Relaxed structures: Sr2FeI6

In Sr2FeI6, every Sr atom was replaced by Ca, Ba or Pb. Each began in the structure of Sr2FeI6, and the atoms and the lattice relaxed within its symmetry.

Sr2FeI6 (Fm-3m), unstable to distortion according to a learned potential, relaxed in r2SCAN (VASP):
{"group": "Fm-3m", "cell": {"a": 10.811}, "sites": [["Fe", "4a", 0, 0, 0], ["I", "24e", 0, 0, 0.2427], ["Sr", "8c", 0.25, 0.25, 0.25]]}

Pb2FeI6 (Fm-3m), unstable to distortion according to a learned potential, relaxed in r2SCAN (VASP):
{"group": "Fm-3m", "cell": {"a": 10.656}, "sites": [["Fe", "4a", 0, 0, 0], ["I", "24e", 0, 0, 0.2423], ["Pb", "8c", 0.25, 0.25, 0.25]]}

Ca2FeI6 (Fm-3m), held on the lattice of Sr2FeI6, relaxed in LDA (GPAW):
{"group": "Fm-3m", "cell": {"a": 10.441}, "sites": [["Ca", "8c", 0.25, 0.25, 0.25], ["Fe", "4a", 0, 0, 0], ["I", "24e", 0, 0, 0.2427]]}
